Relaxed structures: GeO

The amount of Al in a sheet of GeO was varied, by putting it in place of one Ge atom in cells of 32, 16 and 8 atoms. In each cell the atoms and the in-plane lattice relaxed.

A sheet of GeO, relaxed in HSE06 (our DFT code):
4
Lattice="2.9597 0 0 0 4.5366 0 0 0 15.3661" pbc="T T F"
Ge 0 0.014 6.573
O 1.48 0.977 7.362
O 0 3.246 8.004
Ge 1.48 2.282 8.793

Al substituting for Ge in a sheet of GeO, 6.25% Al, spin-polarized, relaxed in HSE06 (our DFT code):
32
Lattice="-5.9095 9.165 0 -5.9095 -9.165 0 0 0 15.3661" pbc="T T F"
Ge -5.909 -9.139 6.475
Ge -8.862 0.027 6.488
Ge -5.909 0.015 6.515
Ge -2.957 0.027 6.488
Ge -8.803 -4.564 6.627
Ge -3.016 -4.564 6.627
Ge -5.909 4.601 6.577
Al -5.909 -4.482 7.078
O -10.344 0.978 7.286
O -7.389 0.988 7.293
O -4.43 0.988 7.293
O -1.475 0.978 7.286
O -7.393 5.541 7.394
O -4.425 5.541 7.394
O -7.39 -3.6 7.556
O -4.429 -3.6 7.556
O -8.871 -1.288 7.911
O -2.948 -1.288 7.911
O -5.909 7.852 7.881
O -5.909 -1.273 7.963
O -8.875 3.237 8.007
O -2.944 3.237 8.007
O -5.909 3.254 7.973
O -5.909 -5.971 8.068
Ge -10.351 -2.241 8.732
Ge -1.467 -2.241 8.732
Ge -7.413 -2.133 8.836
Ge -4.406 -2.133 8.836
Ge -10.318 2.197 8.782
Ge -1.501 2.197 8.782
Ge -7.379 2.271 8.752
Ge -4.44 2.271 8.752

Al substituting for Ge in a sheet of GeO, 6.25% Al, spin-polarized, relaxed in PBEsol (our DFT code):
32
Lattice="-5.881 9.1568 0 -5.881 -9.1568 0 0 0 15.3661" pbc="T T F"
Ge -8.817 -0.01 6.432
Ge -2.945 -0.01 6.432
Ge -5.881 9.144 6.415
Ge -5.881 -0.021 6.466
Ge -5.881 4.573 6.604
Ge -8.754 -4.577 6.659
Ge -3.008 -4.577 6.659
Al -5.881 -4.471 7.139
O -10.294 1.008 7.168
O -7.353 1.019 7.184
O -4.409 1.019 7.184
O -1.468 1.008 7.168
O -7.358 5.556 7.403
O -4.404 5.556 7.403
O -7.358 -3.573 7.6
O -4.404 -3.573 7.6
O -8.832 -1.234 7.943
O -2.93 -1.234 7.943
O -5.881 7.893 7.908
O -5.881 -1.218 7.998
O -5.881 3.253 8.036
O -5.881 -5.98 8.099
O -8.832 3.231 8.064
O -2.93 3.231 8.064
Ge -7.344 2.194 8.743
Ge -4.418 2.194 8.743
Ge -10.303 -2.223 8.757
Ge -1.459 -2.223 8.757
Ge -10.268 2.114 8.761
Ge -1.494 2.114 8.761
Ge -7.381 -2.094 8.881
Ge -4.381 -2.094 8.881

Al substituting for Ge in a sheet of GeO, 6.25% Al, spin-polarized, relaxed in r2SCAN (our DFT code):
32
Lattice="-5.9023 8.8468 0 -5.9023 -8.8468 0 0 0 15.3661" pbc="T T F"
Ge -8.85 -0.036 6.473
Ge -5.902 -0.044 6.504
Ge -2.955 -0.036 6.473
Ge -5.902 4.41 6.546
Ge -5.902 8.809 6.455
Ge -8.789 -4.433 6.593
Ge -3.016 -4.433 6.593
Al -5.902 -4.328 7.014
O -10.331 0.977 7.185
O -7.38 0.99 7.198
O -4.425 0.99 7.198
O -1.474 0.977 7.185
O -7.388 5.393 7.309
O -4.416 5.393 7.309
O -7.38 -3.424 7.469
O -4.425 -3.424 7.469
O -8.866 -1.184 8.037
O -2.939 -1.184 8.037
O -5.902 3.176 8.044
O -5.902 7.628 8.001
O -5.902 -5.743 8.11
O -5.902 -1.167 8.086
O -8.865 3.154 8.071
O -2.939 3.154 8.071
Ge -10.309 2.071 8.78
Ge -7.372 2.147 8.762
Ge -4.433 2.147 8.762
Ge -1.495 2.071 8.78
Ge -7.368 6.641 8.781
Ge -4.436 6.641 8.781
Ge -7.406 -2.092 8.891
Ge -4.399 -2.092 8.891

Al substituting for Ge in a sheet of GeO, 12.5% Al, spin-polarized, relaxed in HSE06 (our DFT code):
16
Lattice="5.8991 4.6333 0 -5.8991 4.6333 0 0 0 15.3661" pbc="T T F"
Ge 0 0.016 6.513
Ge -2.886 4.664 6.541
Ge 2.886 4.664 6.541
Al 0 4.742 6.988
O -4.416 5.593 7.327
O 4.416 5.593 7.327
O -1.476 5.625 7.475
O 1.476 5.625 7.475
O 0 3.233 7.949
O -2.929 3.292 7.915
O 2.929 3.292 7.915
O 0 7.952 7.925
Ge -1.489 2.268 8.73
Ge 1.489 2.268 8.73
Ge -1.491 7.068 8.79
Ge 1.491 7.068 8.79

Al substituting for Ge in a sheet of GeO, 12.5% Al, spin-polarized, relaxed in PBEsol (our DFT code):
16
Lattice="5.8664 4.6823 0 -5.8664 4.6823 0 0 0 15.3661" pbc="T T F"
Ge -2.863 4.694 6.535
Ge 2.863 4.694 6.535
Ge 0 9.352 6.506
Al 0 4.801 7.004
O -4.391 5.663 7.293
O 4.391 5.663 7.293
O -1.471 5.703 7.472
O 1.471 5.703 7.472
O -2.911 3.343 7.934
O 0 3.27 7.929
O 2.911 3.343 7.934
O 0 8.054 7.956
Ge -1.477 2.271 8.723
Ge 1.477 2.271 8.723
Ge -1.489 7.137 8.811
Ge 1.489 7.137 8.811

Al substituting for Ge in a sheet of GeO, 12.5% Al, spin-polarized, relaxed in r2SCAN (our DFT code):
16
Lattice="5.8864 4.513 0 -5.8864 4.513 0 0 0 15.3661" pbc="T T F"
Ge -2.872 4.505 6.521
Ge 2.872 4.505 6.521
Ge 0 8.997 6.495
Al 0 4.61 6.943
O -4.402 5.476 7.246
O 4.402 5.476 7.246
O -1.471 5.519 7.4
O 1.471 5.519 7.4
O -2.917 3.243 7.999
O 0 3.167 8.004
O 2.917 3.243 7.999
O 0 7.79 8.015
Ge -1.483 2.167 8.746
Ge 1.483 2.167 8.746
Ge -1.491 6.855 8.825
Ge 1.491 6.855 8.825

Al substituting for Ge in a sheet of GeO, 25% Al, spin-polarized, relaxed in HSE06 (our DFT code):
8
Lattice="-2.9471 4.6965 0 -2.9471 -4.6965 0 0 0 15.3661" pbc="T T F"
Ge -2.947 -4.669 6.524
Al -2.947 0.111 6.897
O -4.426 0.976 7.418
O -1.468 0.976 7.418
O -2.947 -1.398 7.862
O -2.947 3.316 7.877
Ge -4.419 -2.302 8.734
Ge -1.475 -2.302 8.734

Al substituting for Ge in a sheet of GeO, 25% Al, spin-polarized, relaxed in PBEsol (our DFT code):
8
Lattice="-2.9302 4.7815 0 -2.9302 -4.7815 0 0 0 15.3661" pbc="T T F"
Ge -2.93 -4.768 6.524
Al -2.93 0.118 6.92
O -4.404 1 7.426
O -1.457 1 7.426
O -2.93 -1.424 7.826
O -2.93 3.381 7.87
Ge -4.39 -2.346 8.736
Ge -1.47 -2.346 8.736

Al substituting for Ge in a sheet of GeO, 25% Al, spin-polarized, relaxed in r2SCAN (our DFT code):
8
Lattice="-2.9393 4.6439 0 -2.9393 -4.6439 0 0 0 15.3661" pbc="T T F"
Ge -2.939 -4.635 6.515
Al -2.939 0.104 6.876
O -4.417 0.981 7.383
O -1.462 0.981 7.383
O -2.939 -1.371 7.89
O -2.939 3.294 7.916
Ge -4.405 -2.293 8.751
Ge -1.474 -2.293 8.751

Al substituting for Ge in a sheet of GeO, 25% Al, spin-polarized, relaxed in SCAN+rVV10 (VASP):
8
Lattice="-2.9389 4.6144 0 -2.9389 -4.6144 0 0 0 15.3661" pbc="T T F"
Ge -2.939 -4.606 6.503
Al -2.939 0.1 6.874
O -4.414 0.977 7.374
O -1.464 0.977 7.374
O -2.939 -1.36 7.9
O -2.939 3.277 7.921
Ge -4.406 -2.281 8.76
Ge -1.472 -2.281 8.76
